Tetragonal Pd6GeSi5 from first principles

This crystal was modelled from Ni6GeSi5 (Pmm2; itself made from NiSi by substitution) by replacing Ni by Pd.

Structure relaxed by PBEsol in the program VASP. Relaxed separately: the machine-learned potential SevenNet-l3i5.

Computing times, on virtual CPUs of a shared server
Method | k-points | One run
PBEsol (VASP) | 10×11×2 | 2.5 min on 4 CPUs
r2SCAN (VASP) | 10×11×2 | 5 min on 12 CPUs
SevenNet-l3i5 | n/a | 1 s on 1 CPU
One run is the wall time to compute the 12-atom cell from scratch, at fixed geometry with those k-points, plus any analysis of its bands, orbitals and charges, which differs between methods.

The density of states is a broadened average over interpolated bands, and can be 20% or more from the value at the Fermi level itself.

The crystal is tetragonal (P4mm). Its primitive cell in JSON:
{"lattice_angstrom": [[0.0, 3.3677, 0.0], [3.3677, 0.0, 0.0], [0.0, 0.0, -15.0316]], "species": ["Si", "Si", "Si", "Si", "Si", "Pd", "Pd", "Pd", "Pd", "Pd", "Pd", "Ge"], "fractional": [[0.0, 0.0, 0.0556], [0.5, 0.5, 0.2823], [0.0, 0.0, 0.3866], [0.5, 0.5, 0.6124], [0.0, 0.0, 0.7176], [0.0, 0.0, 0.2239], [0.5, 0.5, 0.1162], [0.0, 0.0, 0.5541], [0.5, 0.5, 0.4452], [0.0, 0.0, 0.8847], [0.5, 0.5, 0.7737], [0.5, 0.5, 0.9478]]}

Formation energy (eV/atom): PBEsol gives −0.564, SevenNet-l3i5 gives −0.435
Volume per atom (Å³): PBEsol gives 14.21, SevenNet-l3i5 gives 14.98
Bulk modulus (GPa): SevenNet-l3i5 gives 132
Density of states within 0.4 eV of E_F (states/eV per atom): PBEsol gives 0.25

It has no band gap in PBEsol.

At 0 K, SevenNet-l3i5 finds it unstable, with imaginary vibration in a supercell of 48 atoms (down to 41i cm⁻¹).